Relaxed structures: TiPdZn2

Biaxial strain was applied to TiPdZn2 in the (100) plane. Positive strain is tensile. The atoms and the rest of the lattice relaxed, so that the only stress is the imposed one.

TiPdZn2 (P4/mmm), -0.8% biaxial strain in the (100) plane, relaxed in PBEsol (VASP):
{"group": "Pmmm", "cell": {"a": 2.971, "b": 3.036, "c": 6.367}, "sites": [["Pd", "1c", 0, 0, 0.5], ["Ti", "1a", 0, 0, 0], ["Zn", "2t", 0.5, 0.5, 0.2667]]}

TiPdZn2 (P4/mmm), +0.8% biaxial strain in the (100) plane, relaxed in PBEsol (VASP):
{"group": "Pmmm", "cell": {"a": 2.956, "b": 3.019, "c": 6.47}, "sites": [["Pd", "1c", 0, 0, 0.5], ["Ti", "1a", 0, 0, 0], ["Zn", "2t", 0.5, 0.5, 0.2667]]}

TiPdZn2 (P4/mmm), +1.6% biaxial strain in the (100) plane, relaxed in PBEsol (VASP):
{"group": "Pmmm", "cell": {"a": 2.919, "b": 3.043, "c": 6.521}, "sites": [["Pd", "1c", 0, 0, 0.5], ["Ti", "1a", 0, 0, 0], ["Zn", "2t", 0.5, 0.5, 0.2667]]}

TiPdZn2 (P4/mmm), +1.6% biaxial strain in the (100) plane, other dimensions held, relaxed in PBEsol (VASP):
{"group": "Pmmm", "cell": {"a": 2.995, "b": 3.043, "c": 6.521}, "sites": [["Pd", "1c", 0, 0, 0.5], ["Ti", "1a", 0, 0, 0], ["Zn", "2t", 0.5, 0.5, 0.268]]}
